Crystal record: ScLuIn2O6 (P-3m1)

ScLuIn2O6 was derived from YLuAl2O6 (P-3m1; itself made from YAlO3 by substitution) by replacing Y by Sc, then replacing Al by In.

How was it computed?
PBE: plane-wave DFT (VASP), gave the structure
MACE-MPA-0: machine-learned potential, relaxed for itself
r2SCAN: meta-GGA DFT (VASP), at the PBE geometry

Computing times, on virtual CPUs of a shared server
Method | k-points | One run
PBE (VASP) | 11×11×3 | 4.3 min on 2 CPUs
r2SCAN (VASP) | 11×11×3 | 25 min on 2 CPUs
MACE-MPA-0 | n/a | under 1 s on 1 CPU
One run is the wall time to compute the 10-atom cell from scratch, at fixed geometry with those k-points, plus any analysis of its bands, orbitals and charges, which differs between methods.

A machine-learned potential finds that this structure, once disturbed, distorts and gains at least 34 meV per atom. PBE (VASP): With the Lu_3 pseudopotential, Lu's bonds to O and F come out up to about 1% shorter than in all-electron runs with the same functional, and volumes up to 4% smaller.

Where are the atoms?
The crystal is trigonal (P-3m1). Its primitive cell in JSON:
{"lattice_angstrom": [[0.0, 3.0844, 1.7808], [0.0, -3.0844, 1.7808], [12.436, 0.0, 0.0]], "species": ["O", "O", "O", "O", "O", "O", "In", "In", "Sc", "Lu"], "fractional": [[0.6667, 0.3333, 0.9215], [0.3333, 0.6667, 0.4273], [0.3333, 0.6667, 0.0785], [0.6667, 0.3333, 0.5727], [0.0, 0.0, 0.7469], [0.0, 0.0, 0.2531], [0.3333, 0.6667, 0.253], [0.6667, 0.3333, 0.747], [0.0, 0.0, 0.5], [0.0, 0.0, 0.0]]}

What does the calculation predict?
Method | Band gap (eV) | Formation energy (eV/atom) | Volume per atom (Å³) | Bulk modulus (GPa)
PBE | 1.93 | −2.495 | 13.66 | n/a
MACE-MPA-0 | n/a | −2.647 | 13.67 | 154
r2SCAN | 2.39 | n/a | n/a | n/a

In PBE the gap is indirect; the valence edge is mainly O p; the conduction edge is mainly In s, O s and O p.

What is known of its stability?
At 0 K, MACE-MPA-0 finds it unstable, with imaginary vibration at the zone centre (down to 108i cm⁻¹).